Relaxed structures: LiAlO2

In LiAlO2, one Al atom in 10 was replaced by Zn, Cd or Hg. All runs used one cell of 40 atoms, in which the atoms and the lattice relaxed.

LiAlO2 (I41/amd), relaxed in HSE06 (VASP):
{"group": "I4_1/amd", "origin": 2, "cell": {"a": 3.862, "c": 8.315}, "sites": [["Al", "4b", 0, 0.25, 0.375], ["Li", "4a", 0, 0.25, 0.875], ["O", "8e", 0, 0.25, 0.1494]]}

LiAlO2 (I41/amd), relaxed in BEEF-vdW (VASP):
{"group": "I4_1/amd", "origin": 2, "cell": {"a": 3.906, "c": 8.425}, "sites": [["Al", "4b", 0, 0.25, 0.375], ["Li", "4a", 0, 0.25, 0.875], ["O", "8e", 0, 0.25, 0.1498]]}

LiAlO2 (I41/amd), relaxed in WC (Quantum ESPRESSO):
{"group": "I4_1/amd", "origin": 2, "cell": {"a": 3.885, "c": 8.349}, "sites": [["Al", "4b", 0, 0.25, 0.375], ["Li", "4a", 0, 0.25, 0.875], ["O", "8e", 0, 0.25, 0.1488]]}

Zn substituting for Al in LiAlO2 (I41/amd), 1 in 10, spin-polarized, relaxed in HSE06 (VASP):
{"group": "I-4", "cell": {"a": 8.709, "c": 8.318}, "sites": [["Al", "2c", 0, 0.5, 0.25], ["Al", "8g", 0.0969, 0.2985, 0.5006], ["Al", "8g", 0.1028, 0.7964, 0.7504], ["Li", "2b", 0, 0, 0.5], ["Li", "2d", 0, 0.5, 0.75], ["Li", "8g", 0.0987, 0.2992, 0.9996], ["Li", "8g", 0.1003, 0.7993, 0.2447], ["O", "4e", 0, 0, 0.2343], ["O", "4f", 0, 0.5, 0.0249], ["O", "8g", 0.0972, 0.2984, 0.7284], ["O", "8g", 0.0991, 0.8007, 0.5255], ["O", "8g", 0.0992, 0.2994, 0.2744], ["O", "8g", 0.1061, 0.7909, 0.9727], ["Zn", "2a", 0, 0, 0]]}

Zn substituting for Al in LiAlO2 (I41/amd), 1 in 10, spin-polarized, relaxed in PBEsol (VASP):
{"group": "I-4", "cell": {"a": 8.742, "c": 8.315}, "sites": [["Al", "2c", 0, 0.5, 0.25], ["Al", "8g", 0.0966, 0.2982, 0.5007], ["Al", "8g", 0.1023, 0.7978, 0.7509], ["Li", "2b", 0, 0, 0.5], ["Li", "2d", 0, 0.5, 0.75], ["Li", "8g", 0.0986, 0.2989, 0.9993], ["Li", "8g", 0.1004, 0.7997, 0.2422], ["O", "4e", 0, 0, 0.2353], ["O", "4f", 0, 0.5, 0.0237], ["O", "8g", 0.0975, 0.2985, 0.7294], ["O", "8g", 0.0988, 0.2995, 0.2734], ["O", "8g", 0.0993, 0.8008, 0.5248], ["O", "8g", 0.1063, 0.7904, 0.9742], ["Zn", "2a", 0, 0, 0]]}

Zn substituting for Al in LiAlO2 (I41/amd), 1 in 10, spin-polarized, relaxed in r2SCAN (VASP):
{"group": "I-4", "cell": {"a": 8.706, "c": 8.285}, "sites": [["Al", "2c", 0, 0.5, 0.25], ["Al", "8g", 0.0968, 0.2985, 0.5006], ["Al", "8g", 0.1024, 0.797, 0.7505], ["Li", "2b", 0, 0, 0.5], ["Li", "2d", 0, 0.5, 0.75], ["Li", "8g", 0.0979, 0.2986, 0.0002], ["Li", "8g", 0.1004, 0.7994, 0.2452], ["O", "4e", 0, 0, 0.2356], ["O", "4f", 0, 0.5, 0.0238], ["O", "8g", 0.0974, 0.2985, 0.7292], ["O", "8g", 0.0991, 0.2995, 0.2733], ["O", "8g", 0.0992, 0.8006, 0.5243], ["O", "8g", 0.1061, 0.7906, 0.974], ["Zn", "2a", 0, 0, 0]]}

Zn substituting for Al in LiAlO2 (I41/amd), 1 in 10, spin-polarized, relaxed in BEEF-vdW (VASP):
{"group": "I-4", "cell": {"a": 8.812, "c": 8.44}, "sites": [["Al", "2c", 0, 0.5, 0.25], ["Al", "8g", 0.0968, 0.2987, 0.501], ["Al", "8g", 0.1024, 0.7977, 0.7502], ["Li", "2b", 0, 0, 0.5], ["Li", "2d", 0, 0.5, 0.75], ["Li", "8g", 0.0985, 0.2988, 0.9974], ["Li", "8g", 0.0999, 0.7996, 0.2451], ["O", "4e", 0, 0, 0.2368], ["O", "4f", 0, 0.5, 0.0251], ["O", "8g", 0.0972, 0.2983, 0.7286], ["O", "8g", 0.0989, 0.8003, 0.5258], ["O", "8g", 0.0992, 0.2996, 0.2754], ["O", "8g", 0.1069, 0.7898, 0.9716], ["Zn", "2a", 0, 0, 0]]}

Cd substituting for Al in LiAlO2 (I41/amd), 1 in 10, spin-polarized, relaxed in HSE06 (VASP):
{"group": "I-4", "cell": {"a": 8.783, "c": 8.428}, "sites": [["Al", "2c", 0, 0.5, 0.25], ["Al", "8g", 0.096, 0.2998, 0.5018], ["Al", "8g", 0.1053, 0.7934, 0.7456], ["Cd", "2a", 0, 0, 0], ["Li", "2b", 0, 0, 0.5], ["Li", "2d", 0, 0.5, 0.75], ["Li", "8g", 0.0974, 0.2999, 0.997], ["Li", "8g", 0.1, 0.7993, 0.2641], ["O", "4e", 0, 0, 0.2503], ["O", "4f", 0, 0.5, 0.0271], ["O", "8g", 0.0934, 0.2973, 0.7297], ["O", "8g", 0.0987, 0.7983, 0.5233], ["O", "8g", 0.101, 0.2998, 0.2778], ["O", "8g", 0.1118, 0.7838, 0.9641]]}

Cd substituting for Al in LiAlO2 (I41/amd), 1 in 10, spin-polarized, relaxed in PBEsol (VASP):
{"group": "I-4", "cell": {"a": 8.811, "c": 8.442}, "sites": [["Al", "2c", 0, 0.5, 0.25], ["Al", "8g", 0.0955, 0.2996, 0.5018], ["Al", "8g", 0.1047, 0.795, 0.746], ["Cd", "2a", 0, 0, 0], ["Li", "2b", 0, 0, 0.5], ["Li", "2d", 0, 0.5, 0.75], ["Li", "8g", 0.0971, 0.2995, 0.9965], ["Li", "8g", 0.1002, 0.7996, 0.2627], ["O", "4e", 0, 0, 0.2514], ["O", "4f", 0, 0.5, 0.026], ["O", "8g", 0.0938, 0.2975, 0.73], ["O", "8g", 0.0991, 0.7987, 0.5229], ["O", "8g", 0.1003, 0.3, 0.2771], ["O", "8g", 0.1117, 0.7835, 0.965]]}

Cd substituting for Al in LiAlO2 (I41/amd), 1 in 10, spin-polarized, relaxed in r2SCAN (VASP):
{"group": "I-4", "cell": {"a": 8.784, "c": 8.401}, "sites": [["Al", "2c", 0, 0.5, 0.25], ["Al", "8g", 0.0956, 0.2998, 0.5018], ["Al", "8g", 0.1048, 0.7943, 0.7458], ["Cd", "2a", 0, 0, 0], ["Li", "2b", 0, 0, 0.5], ["Li", "2d", 0, 0.5, 0.75], ["Li", "8g", 0.0973, 0.2995, 0.9969], ["Li", "8g", 0.1001, 0.7986, 0.2635], ["O", "4e", 0, 0, 0.2523], ["O", "4f", 0, 0.5, 0.0259], ["O", "8g", 0.0937, 0.2974, 0.7305], ["O", "8g", 0.0989, 0.7984, 0.5224], ["O", "8g", 0.1005, 0.2998, 0.2767], ["O", "8g", 0.1118, 0.7831, 0.9652]]}

Cd substituting for Al in LiAlO2 (I41/amd), 1 in 10, spin-polarized, relaxed in BEEF-vdW (VASP):
{"group": "I-4", "cell": {"a": 8.884, "c": 8.563}, "sites": [["Al", "2c", 0, 0.5, 0.25], ["Al", "8g", 0.0959, 0.3005, 0.502], ["Al", "8g", 0.1049, 0.7947, 0.7451], ["Cd", "2a", 0, 0, 0], ["Li", "2b", 0, 0, 0.5], ["Li", "2d", 0, 0.5, 0.75], ["Li", "8g", 0.0972, 0.2996, 0.9948], ["Li", "8g", 0.0997, 0.7999, 0.2655], ["O", "4e", 0, 0, 0.2532], ["O", "4f", 0, 0.5, 0.0275], ["O", "8g", 0.0931, 0.2975, 0.7295], ["O", "8g", 0.0985, 0.7977, 0.5235], ["O", "8g", 0.1012, 0.3001, 0.2791], ["O", "8g", 0.1124, 0.7831, 0.9623]]}

Hg substituting for Al in LiAlO2 (I41/amd), 1 in 10, spin-polarized, relaxed in HSE06 (VASP):
{"group": "I-4", "cell": {"a": 8.815, "c": 8.445}, "sites": [["Al", "2c", 0, 0.5, 0.25], ["Al", "8g", 0.0945, 0.2995, 0.5019], ["Al", "8g", 0.106, 0.7925, 0.7446], ["Hg", "2a", 0, 0, 0], ["Li", "2b", 0, 0, 0.5], ["Li", "2d", 0, 0.5, 0.75], ["Li", "8g", 0.097, 0.3, 0.9969], ["Li", "8g", 0.1, 0.7999, 0.2664], ["O", "4e", 0, 0, 0.2507], ["O", "4f", 0, 0.5, 0.0277], ["O", "8g", 0.0921, 0.297, 0.7303], ["O", "8g", 0.0985, 0.7981, 0.523], ["O", "8g", 0.1009, 0.2996, 0.2783], ["O", "8g", 0.114, 0.7807, 0.962]]}

Hg substituting for Al in LiAlO2 (I41/amd), 1 in 10, spin-polarized, relaxed in PBEsol (VASP):
{"group": "I-4", "cell": {"a": 8.849, "c": 8.449}, "sites": [["Al", "2c", 0, 0.5, 0.25], ["Al", "8g", 0.0938, 0.2991, 0.5017], ["Al", "8g", 0.1058, 0.7933, 0.7449], ["Hg", "2a", 0, 0, 0], ["Li", "2b", 0, 0, 0.5], ["Li", "2d", 0, 0.5, 0.75], ["Li", "8g", 0.0967, 0.2995, 0.9971], ["Li", "8g", 0.1002, 0.7998, 0.264], ["O", "4e", 0, 0, 0.2523], ["O", "4f", 0, 0.5, 0.0268], ["O", "8g", 0.0923, 0.2969, 0.7309], ["O", "8g", 0.0988, 0.7985, 0.5225], ["O", "8g", 0.1005, 0.2996, 0.2773], ["O", "8g", 0.1144, 0.78, 0.963]]}

Hg substituting for Al in LiAlO2 (I41/amd), 1 in 10, spin-polarized, relaxed in r2SCAN (VASP):
{"group": "I-4", "cell": {"a": 8.82, "c": 8.414}, "sites": [["Al", "2c", 0, 0.5, 0.25], ["Al", "8g", 0.0939, 0.299, 0.5018], ["Al", "8g", 0.1059, 0.7929, 0.7448], ["Hg", "2a", 0, 0, 0], ["Li", "2b", 0, 0, 0.5], ["Li", "2d", 0, 0.5, 0.75], ["Li", "8g", 0.0969, 0.2997, 0.9971], ["Li", "8g", 0.1003, 0.799, 0.2635], ["O", "4e", 0, 0, 0.2532], ["O", "4f", 0, 0.5, 0.0266], ["O", "8g", 0.0923, 0.2969, 0.7313], ["O", "8g", 0.0987, 0.7983, 0.5223], ["O", "8g", 0.1004, 0.2995, 0.2771], ["O", "8g", 0.1144, 0.7797, 0.9631]]}

Hg substituting for Al in LiAlO2 (I41/amd), 1 in 10, spin-polarized, relaxed in BEEF-vdW (VASP):
{"group": "I-4", "cell": {"a": 8.923, "c": 8.578}, "sites": [["Al", "2c", 0, 0.5, 0.25], ["Al", "8g", 0.0941, 0.3003, 0.502], ["Al", "8g", 0.106, 0.793, 0.7439], ["Hg", "2a", 0, 0, 0], ["Li", "2b", 0, 0, 0.5], ["Li", "2d", 0, 0.5, 0.75], ["Li", "8g", 0.0969, 0.299, 0.995], ["Li", "8g", 0.1001, 0.7999, 0.2686], ["O", "4e", 0, 0, 0.2538], ["O", "4f", 0, 0.5, 0.0283], ["O", "8g", 0.0917, 0.2969, 0.7304], ["O", "8g", 0.098, 0.7974, 0.5232], ["O", "8g", 0.1013, 0.2998, 0.2797], ["O", "8g", 0.1151, 0.7798, 0.9598]]}

Hg substituting for Al in LiAlO2 (I41/amd), 1 in 10, spin-polarized, relaxed in WC (Quantum ESPRESSO):
{"group": "I-4", "cell": {"a": 8.871, "c": 8.466}, "sites": [["Al", "2c", 0, 0.5, 0.25], ["Al", "8g", 0.0938, 0.299, 0.5017], ["Al", "8g", 0.1058, 0.793, 0.745], ["Hg", "2a", 0, 0, 0], ["Li", "2b", 0, 0, 0.5], ["Li", "2d", 0, 0.5, 0.75], ["Li", "8g", 0.0968, 0.2996, 0.9977], ["Li", "8g", 0.1001, 0.7999, 0.2631], ["O", "4e", 0, 0, 0.251], ["O", "4f", 0, 0.5, 0.027], ["O", "8g", 0.0923, 0.2969, 0.7308], ["O", "8g", 0.0987, 0.7986, 0.5227], ["O", "8g", 0.1005, 0.2995, 0.2774], ["O", "8g", 0.1144, 0.78, 0.9631]]}
